Nb3Mo3CN5 (P3m1)

Nb3Mo3CN5 was built from Ti3Mo3CN5 (P3m1; itself made from TiN by substitution) by replacing Ti by Nb.

How was it computed?
The geometry is from PBE (VASP, 520 eV cutoff) under symmetry constraints. Values from the machine-learned potential MACE-MPA-0 follow a separate relaxation.

Computing times, on virtual CPUs of a shared server
Method | k-points | One run
PBE (VASP) | 11×11×2 | 3.6 min on 8 CPUs
MACE-MPA-0 | n/a | under 1 s on 1 CPU
One run is the wall time to compute the 12-atom cell from scratch, at fixed geometry with those k-points, plus any analysis of its bands, orbitals and charges, which differs between methods.

A machine-learned potential finds that this structure, once disturbed, distorts and gains at least 62 meV per atom. The formation energy's elemental references include diamond-cubic C. The density of states is a broadened average over interpolated bands, and can be 20% or more from the value at the Fermi level itself. The spins were started parallel, and another order may lie lower.

Where are the atoms?
The crystal is trigonal (P3m1). Its primitive cell in extended XYZ format, in Å:
12
Lattice="3.1744 0 0 -1.5872 2.7491 0 0 0 14.8266" pbc="T T T"
C 1.587 0.916 1.289
N 0 0 3.906
N 0 1.833 6.225
N 1.587 0.916 8.673
N 0 0 11.213
N 0 1.833 13.582
Nb 0 0 0.038
Nb 0 0 7.255
Nb 0 1.833 9.958
Mo 0 1.833 2.285
Mo 1.587 0.916 5.025
Mo 1.587 0.916 12.099

What is known of its stability?
At 0 K, MACE-MPA-0 finds it unstable, with imaginary vibration at the zone centre (down to 128i cm⁻¹).

What does the calculation predict?
Property | PBE | MACE-MPA-0
Formation energy (eV/atom) | −0.489 | −0.523
Spin moment per atom (μB) | 0.03 | n/a
Volume per atom (Å³) | 10.78 | 10.81
Density of states within 0.4 eV of E_F (states/eV per atom) | 0.58 | n/a

It has no band gap in PBE, and the states at the Fermi level are mainly Mo d and Nb d.